Relaxed structures: Co4GeSi3

In Co4GeSi3, one Co atom in 16 (next to 6 Co, 1 Ge and 6 Si) was replaced by Fe or Ni. All runs used one cell of 32 atoms, in which the atoms and the lattice relaxed.

Fe substituting for Co (next to 6 Co, 1 Ge and 6 Si) in Co4GeSi3 (R3), 1 in 16, relaxed in PBEsol (VASP):
{"group": "R3", "cell": {"a": 12.522, "c": 7.709}, "sites": [["Co", "9b", 0.0104, 0.6305, 0.8825], ["Co", "9b", 0.0106, 0.1303, 0.8834], ["Co", "9b", 0.0364, 0.2148, 0.2167], ["Co", "9b", 0.1664, 0.8329, 0.6856], ["Co", "9b", 0.1767, 0.463, 0.2156], ["Fe", "3a", 0, 0, 0.3548], ["Ge", "3a", 0, 0, 0.6571], ["Ge", "9b", 0.0003, 0.5005, 0.656], ["Si", "9b", 0.0541, 0.8555, 0.4461], ["Si", "9b", 0.0545, 0.3558, 0.4476], ["Si", "9b", 0.1336, 0.1116, 0.1158], ["Si", "9b", 0.1448, 0.6992, 0.4468]]}
